Relaxed structures: WAl5

One point defect at a time was put into WAl5: Al vacancy (next to 9 Al and 3 W); W-on-Al antisite (next to 9 Al and 3 W); W vacancy. The perfect cell has 36 atoms. Its lattice was held, and the atoms relaxed.

WAl5 (P-1), relaxed in r2SCAN:
{"group": "P-1", "cell": {"a": 4.898, "b": 4.898, "c": 9.181, "alpha": 74.57, "beta": 74.57, "gamma": 60.04}, "sites": [["Al", "2i", 0.0927, 0.4075, 0.75], ["Al", "2i", 0.1687, 0.169, 0.4933], ["Al", "2i", 0.2502, 0.9069, 0.25], ["Al", "2i", 0.3312, 0.331, 0.0067], ["Al", "2i", 0.4071, 0.7503, 0.7499], ["W", "1a", 0, 0, 0], ["W", "1h", 0.5, 0.5, 0.5]]}

WAl5 (P-1), relaxed in PBEsol:
{"group": "P-1", "cell": {"a": 4.908, "b": 4.908, "c": 9.171, "alpha": 74.52, "beta": 74.52, "gamma": 60.05}, "sites": [["Al", "2i", 0.0941, 0.406, 0.75], ["Al", "2i", 0.1689, 0.1692, 0.4929], ["Al", "2i", 0.2502, 0.9056, 0.25], ["Al", "2i", 0.3311, 0.3309, 0.0071], ["Al", "2i", 0.4058, 0.7503, 0.75], ["W", "1a", 0, 0, 0], ["W", "1h", 0.5, 0.5, 0.5]]}

A neutral Al vacancy (next to 9 Al and 3 W) in WAl5 (P-1), 36-atom cell, relaxed in r2SCAN:
35
Lattice="-0.0032 8.4867 -0.0015 -7.3481 4.2462 0.0015 -2.4521 1.4138 8.7375" pbc="T T T"
W -2.341 4.18 0
W -0.112 8.426 0.002
W -4.9 8.614 0.005
Al -7.352 9.907 0.084
Al -2.452 9.9 0.072
Al -5.708 4.273 2.088
Al -3.289 5.649 2.092
Al -5.698 7.052 2.092
Al -0.769 1.415 2.183
Al -3.29 2.873 2.178
Al -0.804 4.194 2.196
Al -0.863 7.093 2.199
Al -3.298 8.446 2.184
Al -5.681 9.936 2.194
Al -4.897 5.655 4.263
Al -7.349 9.907 4.311
Al -2.459 9.903 4.295
W -4.902 2.833 4.369
Al -2.442 4.243 4.442
Al -7.328 4.266 4.444
W -7.349 7.075 4.392
W -2.454 7.069 4.379
Al -4.934 8.467 4.443
Al -4.104 9.915 6.549
Al -4.093 4.222 6.551
Al -6.501 5.734 6.611
Al -8.94 7.009 6.611
Al -4.064 7.038 6.564
Al -6.62 8.478 6.619
Al -8.97 9.942 6.572
Al -6.513 11.322 6.557
Al -9.026 12.731 6.563
Al -7.351 4.339 8.667
Al -9.72 8.439 8.669
Al -4.983 8.442 8.669

A neutral Al vacancy (next to 9 Al and 3 W) in WAl5 (P-1), 36-atom cell, relaxed in PBEsol:
35
Lattice="-0.0036 8.5044 -0.0014 -7.3633 4.2553 0.0014 -2.457 1.417 8.7251" pbc="T T T"
W -2.342 4.186 0
W -0.117 8.442 0.002
W -4.911 8.636 0.005
Al -7.367 9.928 0.089
Al -2.457 9.92 0.077
Al -5.719 4.282 2.078
Al -3.295 5.66 2.084
Al -5.71 7.067 2.083
Al -0.764 1.416 2.182
Al -3.298 2.886 2.177
Al -0.808 4.195 2.194
Al -0.87 7.114 2.196
Al -3.311 8.459 2.183
Al -5.686 9.959 2.192
Al -4.907 5.666 4.256
Al -7.364 9.928 4.3
Al -2.464 9.924 4.287
W -4.913 2.84 4.364
Al -7.34 4.278 4.442
Al -2.446 4.252 4.44
W -7.364 7.089 4.386
W -2.46 7.083 4.372
Al -4.949 8.483 4.441
Al -4.107 4.23 6.542
Al -4.111 9.94 6.539
Al -6.523 11.34 6.547
Al -6.51 5.758 6.608
Al -8.951 7.014 6.606
Al -4.067 7.045 6.553
Al -6.647 8.494 6.615
Al -8.984 9.972 6.561
Al -9.054 12.758 6.551
Al -7.366 4.355 8.65
Al -9.734 8.454 8.652
Al -4.999 8.456 8.653

A neutral W-on-Al antisite (next to 9 Al and 3 W) in WAl5 (P-1), 36-atom cell, relaxed in r2SCAN:
36
Lattice="-0.0032 8.4867 -0.0015 -7.3481 4.2462 0.0015 -2.4521 1.4138 8.7375" pbc="T T T"
Al -2.455 9.902 0.047
W -4.887 5.65 0.137
Al -7.35 9.905 0.051
Al -0.791 1.413 2.19
Al -3.277 2.858 2.196
Al -5.734 4.219 2.193
Al -0.845 4.217 2.176
Al -3.234 5.654 2.208
Al -5.727 7.097 2.189
Al -0.826 7.111 2.182
Al -3.288 8.469 2.199
Al -5.681 9.893 2.177
Al -2.45 1.424 4.325
W -7.365 7.078 4.325
Al -7.344 9.897 4.309
W -4.903 11.304 4.348
Al -2.445 4.236 4.429
Al -7.34 4.262 4.428
Al -4.909 5.655 4.351
W -2.44 7.084 4.356
Al -4.921 8.48 4.43
Al -4.126 4.232 6.54
Al -4.054 7.027 6.531
Al -8.961 9.948 6.528
Al -4.081 9.941 6.54
Al -6.51 11.288 6.533
Al -9.039 12.73 6.532
Al -6.55 5.737 6.58
Al -8.91 7.05 6.587
Al -6.595 8.435 6.582
Al -2.437 4.241 8.671
Al -7.357 4.252 8.667
W -4.891 5.65 8.725
Al -4.911 8.481 8.673
W -7.35 9.928 8.72
W -2.478 9.891 8.721

A neutral W-on-Al antisite (next to 9 Al and 3 W) in WAl5 (P-1), 36-atom cell, relaxed in PBEsol:
36
Lattice="-0.0036 8.5044 -0.0014 -7.3633 4.2553 0.0014 -2.457 1.417 8.7251" pbc="T T T"
W -4.897 5.662 0.138
Al -7.365 9.926 0.052
Al -2.461 9.923 0.053
Al -0.787 1.414 2.189
Al -3.286 2.87 2.195
Al -5.744 4.225 2.188
Al -0.849 4.219 2.17
Al -3.239 5.667 2.202
Al -5.742 7.112 2.183
Al -0.833 7.131 2.177
Al -3.3 8.482 2.198
Al -5.686 9.916 2.172
Al -2.455 1.428 4.319
Al -4.919 5.666 4.342
W -7.38 7.094 4.319
W -2.445 7.099 4.348
Al -7.359 9.919 4.298
W -4.913 11.327 4.343
Al -2.449 4.245 4.427
Al -7.354 4.271 4.425
Al -4.934 8.497 4.427
Al -4.14 4.241 6.533
Al -4.059 7.035 6.521
Al -8.976 9.977 6.518
Al -4.086 9.968 6.533
Al -6.52 11.307 6.526
Al -9.067 12.757 6.523
Al -6.559 5.757 6.572
Al -8.923 7.058 6.58
Al -6.618 8.453 6.574
Al -7.372 4.27 8.651
W -4.903 5.664 8.713
Al -9.798 8.501 8.657
Al -4.929 8.494 8.657
W -7.367 9.946 8.708
W -2.481 9.913 8.709

A neutral W vacancy in WAl5 (P-1), 36-atom cell, relaxed in r2SCAN:
{"group": "P-1", "cell": {"a": 8.481, "b": 8.487, "c": 9.184, "alpha": 72.04, "beta": 81.11, "gamma": 60.02}, "sites": [["Al", "2i", 0.0001, 0.6649, 0.9999], ["Al", "2i", 0.0003, 0.1646, 0.4928], ["Al", "2i", 0.0998, 0.2048, 0.7454], ["Al", "2i", 0.1146, 0.5184, 0.7456], ["Al", "2i", 0.1152, 0.8634, 0.7529], ["Al", "2i", 0.2127, 0.4671, 0.2562], ["Al", "2i", 0.2146, 0.8089, 0.2537], ["Al", "2i", 0.2259, 0.1411, 0.2523], ["Al", "2i", 0.3313, 0.0034, 0.9941], ["Al", "2i", 0.3314, 0.6628, 0.0101], ["Al", "2i", 0.3379, 0.1589, 0.5074], ["Al", "2i", 0.338, 0.501, 0.4931], ["Al", "2i", 0.4352, 0.5324, 0.7515], ["Al", "2i", 0.4424, 0.2011, 0.7476], ["Al", "2i", 0.4469, 0.8517, 0.7526], ["W", "1a", 0, 0, 0], ["W", "2i", 0.3333, 0.8323, 0.5011], ["W", "2i", 0.3362, 0.3328, 0.0001]]}

A neutral W vacancy in WAl5 (P-1), 36-atom cell, relaxed in PBEsol:
{"group": "P-1", "cell": {"a": 8.498, "b": 8.504, "c": 9.175, "alpha": 71.98, "beta": 81.08, "gamma": 60.02}, "sites": [["Al", "2i", 0.0002, 0.6648, 0.9995], ["Al", "2i", 0.0003, 0.1646, 0.4923], ["Al", "2i", 0.099, 0.2054, 0.7449], ["Al", "2i", 0.1149, 0.5178, 0.7449], ["Al", "2i", 0.116, 0.8641, 0.7532], ["Al", "2i", 0.2121, 0.4664, 0.2569], ["Al", "2i", 0.2141, 0.8099, 0.2538], ["Al", "2i", 0.2268, 0.1406, 0.2524], ["Al", "2i", 0.3312, 0.0036, 0.9935], ["Al", "2i", 0.3313, 0.6623, 0.011], ["Al", "2i", 0.3381, 0.1584, 0.508], ["Al", "2i", 0.3382, 0.501, 0.4926], ["Al", "2i", 0.4335, 0.5331, 0.7517], ["Al", "2i", 0.443, 0.2015, 0.7476], ["Al", "2i", 0.4478, 0.85, 0.7529], ["W", "1a", 0, 0, 0], ["W", "2i", 0.3333, 0.8323, 0.5011], ["W", "2i", 0.3358, 0.3328, 0.0001]]}
